BaLaCuSe4 (I4mm)

BaLaCuSe4 was modelled from BaLaCuO4 (I4mm) by replacing O by Se.

Method
Structure relaxed by r2SCAN in our DFT code. Relaxed separately: the hybrid HSE06 (our DFT code), PBEsol (our DFT code) and the machine-learned potential MACE-MPA-0.

Computing times, on virtual CPUs of a shared AMD EPYC server
Method | k-points | One run
r2SCAN (our DFT code) | 9×9×9 | 2.5 min on 1 CPU
PBEsol (our DFT code) | 9×9×9 | 1.7 min on 1 CPU
r2SCAN+D4 (our DFT code) | 9×9×9 | 90 s on 1 CPU
MS1 (VASP) | 9×9×9 | not given
HSE06 (our DFT code) | 7×7×7 | 93 s on 8 CPUs
MACE-MPA-0 | n/a | under 1 s on 1 CPU
One run is the wall time to compute the 7-atom cell from scratch, at fixed geometry with those k-points, plus any analysis of its bands, orbitals and charges, which differs between methods.

The cell's proportions changed by 24% as it relaxed. HSE06 tends to make a metal's bands too wide and its moments too large, so a GGA is often nearer to measurement. The density of states is a broadened average over interpolated bands, and can be 20% or more from the value at the Fermi level itself.

Structure
The crystal is tetragonal, I4mm (No. 107), with a = 4.468 Å, c = 17.855 Å. Its sites are Se 2a (0, 0, 0.5361), 2a (0, 0, 0.1774), 4b (0, 1/2, 0.3419); Cu 2a (0, 0, 0.3990); Ba 2a (0, 0, 0.9964); La 2a (0, 0, 0.7081).

Properties
Property | r2SCAN | HSE06 | PBEsol | MACE-MPA-0
Formation energy (eV/atom) | −1.556 | −1.475 | −1.377 | −1.350
Volume per atom (Å³) | 25.46 | 25.24 | 24.29 | 25.57
Bulk modulus (GPa) | n/a | 61 | 65 | 57
Density of states at E_F (states/eV per atom) | 0.26 | 0.18 | 0.26 | n/a
Shear modulus (GPa) | n/a | n/a | 27 | 21
Debye temperature from elasticity (K) | n/a | n/a | 238 | 210
Highest phonon at Γ (cm⁻¹) | 198 | 193 | 208 | 190

It has no band gap in r2SCAN, and the states at the Fermi level are mainly Se p. It has none in HSE06 either.

Stability
At 0 K, r2SCAN finds no imaginary vibration at the zone centre.